Relaxed structures: Sc3Pt2Sn3

One point defect at a time was put into Sc3Pt2Sn3: Sc vacancy; Sc-on-Sn antisite; Sc interstitial. The perfect cell has 24 atoms. Its lattice was held, and the atoms relaxed.

Sc3Pt2Sn3 (P31m), relaxed in r2SCAN:
{"group": "P31m", "cell": {"a": 7.442, "c": 3.403}, "sites": [["Pt", "2b", "1/3", "2/3", 0.4997], ["Sc", "3c", 0, 0.4025, 0.0001], ["Sn", "3c", 0, 0.7512, 0.5001]]}

Sc3Pt2Sn3 (P31m), relaxed in PBEsol:
{"group": "P31m", "cell": {"a": 7.414, "c": 3.34}, "sites": [["Pt", "2b", "1/3", "2/3", 0.4999], ["Sc", "3c", 0, 0.4019, 0.0001], ["Sn", "3c", 0, 0.7522, 0.5]]}

A neutral Sc vacancy in Sc3Pt2Sn3 (P31m), 24-atom cell, relaxed in r2SCAN:
23
Lattice="7.442 0 3.4032 -3.721 6.445 3.4032 -3.721 -6.445 3.4032" pbc="T T T"
Sn -1.027 1.779 1.473
Sn -0.875 -1.564 1.714
Sn 1.792 -0.024 1.714
Sc -2.235 3.871 3.305
Sc -2.063 -3.851 3.426
Sc 4.366 -0.139 3.426
Sc -2.929 0.009 3.399
Sc 1.457 2.541 3.399
Sc 1.537 -2.662 3.475
Pt -3.722 2.173 4.967
Pt -0.021 4.31 4.967
Pt -3.634 -2.117 5.117
Sn -0.933 1.616 5.093
Pt 3.65 2.089 5.117
Pt -0.006 -4.346 5.239
Pt 3.767 -2.168 5.239
Sn -0.841 -1.633 5.239
Sn 1.835 -0.088 5.239
Sn 2.747 -4.759 5.294
Sc -3.045 0.1 6.804
Sc 1.436 2.687 6.804
Sn -0.878 -1.628 8.376
Sn 1.849 -0.054 8.376

A neutral Sc vacancy in Sc3Pt2Sn3 (P31m), 24-atom cell, relaxed in PBEsol:
23
Lattice="7.4139 0 3.3404 -3.707 6.4206 3.3404 -3.707 -6.4206 3.3404" pbc="T T T"
Sn -1.012 1.752 1.473
Sn -0.874 -1.556 1.694
Sn 1.785 -0.022 1.694
Sc -2.229 3.861 3.243
Sc -2.934 0.019 3.334
Sc 1.451 2.551 3.334
Sc -2.063 -3.853 3.364
Sc 1.535 -2.658 3.41
Sc 4.368 -0.14 3.364
Pt -3.706 2.167 4.874
Pt -0.024 4.293 4.874
Pt -3.634 -2.108 5.006
Sn -0.922 1.596 4.99
Pt 3.642 2.094 5.006
Sn -0.841 -1.619 5.115
Sn 1.823 -0.082 5.115
Sn 2.752 -4.766 5.173
Pt 0.003 -4.322 5.166
Pt 3.742 -2.163 5.166
Sc -3.028 0.101 6.678
Sc 1.427 2.673 6.678
Sn -0.877 -1.612 8.235
Sn 1.834 -0.047 8.235

A neutral Sc-on-Sn antisite in Sc3Pt2Sn3 (P31m), 24-atom cell, relaxed in r2SCAN:
24
Lattice="7.442 0 3.4032 -3.721 6.445 3.4032 -3.721 -6.445 3.4032" pbc="T T T"
Sc -0.891 1.543 1.641
Sn -0.951 -1.537 1.699
Sn 1.806 0.055 1.699
Sc -2.279 3.947 3.307
Sc -1.962 -3.833 3.427
Sc 1.592 -2.757 3.418
Sc 4.3 -0.217 3.427
Sc -3.007 -0.075 3.41
Sc 1.568 2.566 3.41
Sn -0.942 1.632 4.826
Pt -3.73 2.207 4.865
Pt -0.046 4.334 4.865
Pt -3.705 -2.26 5.13
Pt 3.81 2.079 5.13
Sn -0.907 -1.557 5.172
Sn 1.802 0.007 5.172
Pt 0.078 -4.309 5.315
Pt 3.693 -2.222 5.315
Sn 2.824 -4.891 5.356
Sc -2.987 0.211 6.804
Sc 1.311 2.692 6.804
Sc 1.451 -2.513 6.876
Sn -0.99 -1.604 8.469
Sn 1.885 0.056 8.469

A neutral Sc-on-Sn antisite in Sc3Pt2Sn3 (P31m), 24-atom cell, relaxed in PBEsol:
24
Lattice="7.4139 0 3.3404 -3.707 6.4206 3.3404 -3.707 -6.4206 3.3404" pbc="T T T"
Sc -0.894 1.549 1.603
Sn -0.937 -1.524 1.68
Sn 1.788 0.05 1.68
Sc -2.987 -0.067 3.349
Sc 1.552 2.554 3.349
Sc -2.272 3.936 3.252
Sc -1.949 -3.836 3.365
Sc 1.581 -2.739 3.354
Sc 4.296 -0.23 3.365
Sn -0.935 1.619 4.746
Pt -3.715 2.198 4.765
Pt -0.046 4.316 4.765
Pt -3.693 -2.244 5.031
Pt 3.79 2.077 5.031
Sn -0.906 -1.553 5.064
Sn 1.798 0.009 5.064
Sn 2.817 -4.878 5.235
Pt 0.079 -4.303 5.239
Pt 3.687 -2.22 5.239
Sc 1.439 -2.493 6.744
Sc -2.979 0.212 6.677
Sc 1.306 2.686 6.677
Sn -0.979 -1.592 8.315
Sn 1.868 0.052 8.315

A neutral Sc interstitial in Sc3Pt2Sn3 (P31m), 24-atom cell, relaxed in r2SCAN:
{"group": "R3m", "cell": {"a": 12.89, "c": 10.21}, "sites": [["Pt", "18c", 0.0017, 0.3339, 0.5003], ["Sc", "3a", 0, 0, 0.33], ["Sc", "9b", 0.0637, 0.5319, 0.665], ["Sc", "9b", 0.0668, 0.5334, 0.0033], ["Sc", "9b", 0.0754, 0.5377, 0.3333], ["Sn", "9b", 0.1681, 0.084, 0.8396], ["Sn", "9b", 0.182, 0.091, 0.5147], ["Sn", "9b", 0.1822, 0.0911, 0.1446]]}

A neutral Sc interstitial in Sc3Pt2Sn3 (P31m), 24-atom cell, relaxed in PBEsol:
{"group": "R3m", "cell": {"a": 12.841, "c": 10.021}, "sites": [["Pt", "18c", 0.0013, 0.3343, 0.4999], ["Sc", "3a", 0, 0, 0.3353], ["Sc", "9b", 0.0645, 0.5323, 0.6645], ["Sc", "9b", 0.0703, 0.5352, 0.0025], ["Sc", "9b", 0.0734, 0.5367, 0.3326], ["Sn", "9b", 0.1677, 0.0839, 0.8366], ["Sn", "9b", 0.1801, 0.0901, 0.1456], ["Sn", "9b", 0.1829, 0.0915, 0.5177]]}
